Relaxed structures: RuO2

The amount of F in RuO2 was varied, by putting it in place of one O atom in cells of 24, 12 and 6 atoms. In each cell the atoms and the lattice relaxed.

F substituting for O in RuO2 (P42/mnm), 6.25% F, relaxed in PBEsol (Quantum ESPRESSO):
{"group": "Imm2", "cell": {"a": 6.306, "b": 12.414, "c": 6.367}, "sites": [["F", "2a", 0, 0, 0.7998], ["O", "2a", 0, 0, 0.1849], ["O", "2b", 0, 0.5, 0.1972], ["O", "2b", 0, 0.5, 0.8092], ["O", "4d", 0, 0.2511, 0.1975], ["O", "4d", 0, 0.252, 0.8074], ["O", "8e", 0.1932, 0.1239, 0.4972], ["O", "8e", 0.1944, 0.375, 0.5021], ["Ru", "2a", 0, 0, 0.476], ["Ru", "2b", 0, 0.5, 0.5024], ["Ru", "4d", 0, 0.1304, 0.0068], ["Ru", "4d", 0, 0.2496, 0.5021], ["Ru", "4d", 0, 0.376, 0.0029]]}

F substituting for O in RuO2 (P42/mnm), 12.5% F, relaxed in PBEsol (Quantum ESPRESSO):
12
Lattice="-4.4999 0.0486 -3.1078 4.4999 -0.0486 -3.1078 0.0486 -4.4999 3.1078" pbc="T T T"
O 0.915 -0.915 -4.662
Ru 0.047 -0.047 -3.159
O 1.408 -3.132 -3.1
O -1.368 -1.36 -3.116
O 3.132 -1.408 -3.1
Ru -4.453 0.001 -3.057
O -0.813 -3.638 -1.554
Ru -2.195 -2.256 -1.554
Ru 2.165 -2.165 -1.554
O 0.853 -0.853 -1.554
O 1.408 -3.132 -0.008
F -0.856 -3.595 1.554

F substituting for O in RuO2 (P42/mnm), 25% F, relaxed in PBEsol (Quantum ESPRESSO):
6
Lattice="0 0 3.0841 4.5761 -0.1253 0 -0.1253 4.5761 0" pbc="T T T"
O 1.347 1.364 0
O 3.086 3.104 0
Ru -0.024 4.475 0
F 3.646 0.805 1.542
Ru 2.139 2.312 1.542
O 0.808 3.643 1.542
